Crystal record: Eu2Zn5Si3 (P4mm)

The starting structure is that of Sr2Zn5Si3 (P4mm), with Sr replaced by Eu.

Method
VASP relaxed the atoms and the lattice in PBE+U, with PBE PAW potentials (Si, Zn, Eu), a 520 eV cutoff, Gaussian smearing of 0.1 eV, U = 6 eV on Eu f and 6×6×3 k-points along the computed cell's own vectors. The spins are collinear and spin–orbit coupling is left out, so no moment has an orbital part. An atom's moment is the part within a sphere round it, so the atoms' moments needn't add up to the cell's. In a test, a search of spin orders like the one below ended with antiparallel spins for three in four known antiferromagnets, and with parallel ones for seven in eight ferromagnets.

Computing times, on virtual CPUs of a shared Intel Xeon server
Method | k-points | Work | Runs | Total CPU time
PBE+U (VASP) | 6×6×3 | 1 cell of 10 atoms, relaxed | 6 | 14 h
A total includes any relaxation, mostly from another method's geometry, and further runs for band edges, spin states, other properties or references, whose cells and meshes can differ.

The PBE+U formation energy is against the pure elements, each relaxed by the same method, and has no fitted corrections. In a test on known compounds, such values lay typically 0.05 eV per atom from measured enthalpies, and over 0.18 in one case of ten. It doesn't show whether the crystal is stable against other compounds.

Results
Net spin moment of the 10-atom cell: PBE+U gives 14.10 μB
Formation energy: PBE+U gives −0.346 eV/atom
Volume: PBE+U gives 19.03 Å³ per atom

In PBE+U the state given has parallel spins, and no gap or one of under 0.1 eV. Its spins started with sizes of 7 μB on Eu. The crystal was first relaxed from a start with parallel spins, and two other patterns of signs were then tried at that geometry. The first state is the one given. The nearest other had antiparallel spins that cancel, and lay 3 meV per atom of Eu above it. So small a difference leaves the true order open. The relaxation kept the symmetry of the atoms and their starting spins. Any distortions of under 0.02 Å were then averaged out.

Structure
The crystal is tetragonal (P4mm). Its 10-atom cell in fractional coordinates:
a, b, c = 4.232, 4.232, 10.63 Å; α, β, γ = 90°, 90°, 90°
Si 0 0 0.6141
Si 0 0 0.3894
Si 0.5 0.5 0.8821
Zn 0 0.5 0.2545
Zn 0.5 0 0.7476
Zn 0.5 0 0.2545
Zn 0 0.5 0.7476
Zn 0.5 0.5 0.1138
Eu 0 0 0.9919
Eu 0.5 0.5 0.5045

Spin moments in μB, in the same order of atoms:
PBE+U: −0.03 −0.02 −0.03 0.00 −0.01 0.00 −0.01 0.01 6.72 6.70